Ti4Ni4Si7 (I4/mmm)

The starting structure is Materials Project mp-18583.

Method
VASP relaxed the atoms and the lattice in PBE, with PBE PAW potentials (Si, Ti_pv, Ni_pv), a 520 eV cutoff, Gaussian smearing of 0.1 eV and 6×6×6 k-points along the computed cell's own vectors. The spins are collinear and spin–orbit coupling is left out, so no moment has an orbital part. An atom's moment is the part within a sphere round it, so the atoms' moments needn't add up to the cell's.

Computing times, on virtual CPUs of a shared Intel Xeon server
Method | k-points | Work | Runs | Total CPU time
PBE (VASP) | 6×6×6 | 1 cell of 30 atoms, relaxed | 4 | 8 h
A total includes any relaxation, mostly from another method's geometry, and further runs for band edges, spin states, other properties or references, whose cells and meshes can differ.

The PBE formation energy is against the pure elements, each relaxed by the same method, and has no fitted corrections. In a test on known compounds, such values lay typically 0.05 eV per atom from measured enthalpies, and over 0.18 in one case of ten. It doesn't show whether the crystal is stable against other compounds.

Structure
The crystal is tetragonal (I4/mmm). Its 30-atom cell in fractional coordinates:
a, b, c = 4.949, 9.228, 9.228 Å; α, β, γ = 94.12°, 105.55°, 74.45°
Si 0.7511 0 0
Si 0 0.7121 0.7121
Si 0.7043 0.5915 0
Si 0.7043 0 0.4085
Si 0.2957 0 0.5915
Si 0.2957 0.4085 0
Si 0.2879 0.7121 0.2879
Si 0.7121 0.2879 0.7121
Si 0.2489 0 0
Si 0.5 0.4068 0.4068
Si 0.0932 0.4068 0.5932
Si 0.9068 0.5932 0.4068
Si 0.5 0.5932 0.5932
Si 0 0.2879 0.2879
Ti 0.5 0.1899 0.1899
Ti 0.1343 0.7315 0
Ti 0.6899 0.8101 0.1899
Ti 0.5 0.8101 0.8101
Ti 0.8657 0.2685 0
Ti 0.8657 0 0.7315
Ti 0.1343 0 0.2685
Ti 0.3101 0.1899 0.8101
Ni 0.8987 0.5 0.7973
Ni 0.6013 0.5 0.2027
Ni 0.1013 0.7973 0.5
Ni 0.6013 0.7973 0.5
Ni 0.1013 0.5 0.2027
Ni 0.3987 0.5 0.7973
Ni 0.8987 0.2027 0.5
Ni 0.3987 0.2027 0.5

Spin moments in μB, in the same order of atoms:
PBE: 0.00 0.00 0.00 0.00 0.00 0.00 0.00 0.00 0.00 0.00 0.00 0.00 0.00 0.00 0.00 0.00 0.00 0.00 0.00 0.00 0.00 0.00 0.00 0.00 0.00 0.00 0.00 0.00 0.00 0.00

Results
Property | Method and value
Net spin moment of the 30-atom cell | PBE gives 0.00 μB
Formation energy | PBE gives −0.712 eV/atom
Volume | PBE gives 13.04 Å³ per atom

In PBE the state given has no atom with a moment of 0.1 μB or more, and no gap or one of under 0.1 eV. Its spins started with sizes of 1.5 μB on Ni. The crystal was first relaxed from a start with parallel spins, and two other patterns of signs were then tried at that geometry. Both ended with much the same moments as the first. An order that wasn't tried may lie lower. The relaxation kept the symmetry of the atoms and their starting spins. Any distortions of under 0.02 Å were then averaged out.